Relaxed structures: Au2AgZn

Films of Au2AgZn with (110) faces were cut to different thicknesses. Each has the bulk's composition, and bare surfaces. The in-plane lattice was held at the bulk's, and all atoms relaxed.

Au2AgZn (P4/mmm), relaxed in r2SCAN+SOC:
{"group": "P4/mmm", "cell": {"a": 2.936, "c": 7.604}, "sites": [["Ag", "1a", 0, 0, 0], ["Au", "2h", 0.5, 0.5, 0.2712], ["Zn", "1b", 0, 0, 0.5]]}

The (110) surface of Au2AgZn (P4/mmm), 4.2 Å film, relaxed in PBEsol:
8
Lattice="7.2203 0 0 0 4.217 0 0 0 15.0864" pbc="T T F"
Zn 3.61 2.109 6.236
Au 2.083 0 6.557
Au 5.137 0 6.557
Ag 0 2.109 6.617
Ag 0 0 8.47
Au 2.083 2.109 8.529
Au 5.137 2.109 8.529
Zn 3.61 0 8.85

The (110) surface of Au2AgZn (P4/mmm), 4.2 Å film, relaxed in r2SCAN+SOC:
8
Lattice="7.472 0 0 0 4.1901 0 0 0 15.0864" pbc="T T F"
Zn 3.736 2.095 6.224
Au 2.173 0 6.567
Au 5.299 0 6.567
Ag 0 2.095 6.616
Ag 0 0 8.47
Au 2.173 2.095 8.519
Au 5.299 2.095 8.519
Zn 3.736 0 8.862

The (110) surface of Au2AgZn (P4/mmm), 6.3 Å film, relaxed in r2SCAN+SOC:
12
Lattice="7.472 0 0 0 4.1901 0 0 0 17.1728" pbc="T T F"
Zn 3.736 2.095 6.342
Ag 0 2.095 6.549
Au 2.109 0 6.558
Au 5.363 0 6.558
Ag 0 0 8.586
Zn 3.736 0 8.586
Au 2.054 2.095 8.586
Au 5.418 2.095 8.586
Au 2.109 0 10.615
Au 5.363 0 10.615
Ag 0 2.095 10.624
Zn 3.736 2.095 10.83

The (110) surface of Au2AgZn (P4/mmm), 8.3 Å film, relaxed in r2SCAN:
16
Lattice="7.253 0 0 0 4.2661 0 0 0 19.2592" pbc="T T F"
Zn 3.626 2.133 6.268
Au 2.119 0 6.509
Au 5.134 0 6.509
Ag 0 2.133 6.454
Ag 0 0 8.498
Au 1.942 2.133 8.54
Au 5.311 2.133 8.54
Zn 3.626 0 8.688
Zn 3.626 2.133 10.571
Au 1.942 0 10.719
Au 5.311 0 10.719
Ag 0 2.133 10.761
Ag 0 0 12.805
Au 2.119 2.133 12.75
Au 5.134 2.133 12.75
Zn 3.626 0 12.992

The (110) surface of Au2AgZn (P4/mmm), 8.3 Å film, relaxed in PBEsol:
16
Lattice="7.2203 0 0 0 4.217 0 0 0 19.2592" pbc="T T F"
Zn 3.61 2.109 6.291
Au 2.091 0 6.544
Au 5.129 0 6.544
Ag 0 2.109 6.496
Ag 0 0 8.516
Au 1.928 2.109 8.557
Au 5.292 2.109 8.557
Zn 3.61 0 8.683
Zn 3.61 2.109 10.577
Au 1.928 0 10.702
Au 5.292 0 10.702
Ag 0 2.109 10.743
Au 2.091 2.109 12.716
Au 5.129 2.109 12.716
Ag 0 0 12.763
Zn 3.61 0 12.968

The (110) surface of Au2AgZn (P4/mmm), 8.3 Å film, relaxed in r2SCAN+SOC:
16
Lattice="7.472 0 0 0 4.1901 0 0 0 19.2592" pbc="T T F"
Zn 3.736 2.095 6.267
Ag 0 2.095 6.503
Au 2.21 0 6.57
Au 5.262 0 6.57
Ag 0 0 8.506
Au 1.991 2.095 8.553
Au 5.481 2.095 8.553
Zn 3.736 0 8.72
Zn 3.736 2.095 10.539
Au 1.991 0 10.706
Au 5.481 0 10.706
Ag 0 2.095 10.753
Au 2.21 2.095 12.689
Au 5.262 2.095 12.689
Ag 0 0 12.756
Zn 3.736 0 12.992

The (110) surface of Au2AgZn (P4/mmm), 10.4 Å film, relaxed in r2SCAN:
20
Lattice="7.253 0 0 0 4.2661 0 0 0 21.3457" pbc="T T F"
Zn 3.626 2.133 6.235
Au 2.117 0 6.484
Au 5.136 0 6.484
Ag 0 2.133 6.471
Ag 0 0 8.443
Au 2.004 2.133 8.54
Au 5.249 2.133 8.54
Zn 3.626 0 8.682
Au 1.872 0 10.673
Au 5.381 0 10.673
Ag 0 2.133 10.673
Zn 3.626 2.133 10.673
Zn 3.626 0 12.664
Au 2.004 2.133 12.805
Au 5.249 2.133 12.805
Ag 0 0 12.903
Au 2.117 0 14.861
Au 5.136 0 14.861
Ag 0 2.133 14.875
Zn 3.626 2.133 15.111

The (110) surface of Au2AgZn (P4/mmm), 10.4 Å film, relaxed in PBEsol:
20
Lattice="7.2203 0 0 0 4.217 0 0 0 21.3457" pbc="T T F"
Zn 3.61 2.109 6.284
Au 2.089 0 6.539
Au 5.131 0 6.539
Ag 0 2.109 6.521
Ag 0 0 8.475
Au 1.983 2.109 8.569
Au 5.238 2.109 8.569
Zn 3.61 0 8.695
Au 1.856 0 10.673
Au 5.364 0 10.673
Ag 0 2.109 10.673
Zn 3.61 2.109 10.673
Zn 3.61 0 12.651
Au 1.983 2.109 12.777
Au 5.238 2.109 12.777
Ag 0 0 12.871
Au 2.089 0 14.807
Au 5.131 0 14.807
Ag 0 2.109 14.825
Zn 3.61 2.109 15.061

The (110) surface of Au2AgZn (P4/mmm), 10.4 Å film, relaxed in r2SCAN+SOC:
20
Lattice="7.472 0 0 0 4.1901 0 0 0 21.3457" pbc="T T F"
Zn 3.736 2.095 6.286
Ag 0 2.095 6.525
Au 2.198 0 6.571
Au 5.274 0 6.571
Ag 0 0 8.475
Au 2.05 2.095 8.575
Au 5.423 2.095 8.575
Zn 3.736 0 8.735
Au 1.915 0 10.673
Au 5.557 0 10.673
Ag 0 2.095 10.673
Zn 3.736 2.095 10.673
Zn 3.736 0 12.611
Au 2.05 2.095 12.771
Au 5.423 2.095 12.771
Ag 0 0 12.871
Au 2.198 0 14.775
Au 5.274 0 14.775
Ag 0 2.095 14.82
Zn 3.736 2.095 15.059
